LiCd2 (P6/mmm)

LiCd2 was built from LiAg2 (P6/mmm; itself made from NaHg2 by substitution) by replacing Ag by Cd.

VASP relaxed the cell in PBEsol, with PBE PAW potentials (Li_sv, Cd), a 520 eV cutoff, Gaussian smearing of 0.1 eV. A copy was also relaxed with the machine-learned potential PET-OMat-S and PBE (GPAW).

Computing times, on virtual CPUs of a shared server
Method | k-points | One run
PBEsol (VASP) | 9×9×14 | not given
PBE (GPAW) | 9×9×14 | 48 s on 2 CPUs
PET-OMat-S | n/a | under 1 s on 1 CPU
One run is the wall time to compute the 3-atom cell from scratch, at fixed geometry with those k-points, plus any analysis of its bands, orbitals and charges, which differs between methods.

A machine-learned potential finds that this structure, once disturbed, distorts and gains at least 21 meV per atom. The density of states is a broadened average over interpolated bands, and can be 20% or more from the value at the Fermi level itself. The Fermi velocity is from interpolated bands, which at times puts it 10 to 20% too low.

Property | PBEsol | PET-OMat-S | PBE
Formation energy (eV/atom) | −0.183 | −0.192 | n/a
Volume per atom (Å³) | 19.88 | 21.25 | 21.02
Bulk modulus (GPa) | n/a | 37 | n/a
Density of states at E_F (states/eV per atom) | 0.29 | n/a | 0.31
Highest phonon at Γ (cm⁻¹) | 215 | 189 | n/a
Mean Fermi velocity (10⁵ m/s) | 10.4 | n/a | 10.1

It has no band gap in PBEsol, and the states at the Fermi level are mainly Cd p and Cd s.

At 0 K, PBEsol finds it unstable, with imaginary vibration at the zone centre (down to 33i cm⁻¹).

{"space_group": "P6/mmm (No. 191)", "abc_angstrom": [4.839, 4.839, 2.941], "angles": [90, 90, 120], "sites": [["Li", "1a", 0, 0, 0], ["Cd", "2d", 0.3333, 0.6667, 0.5]]}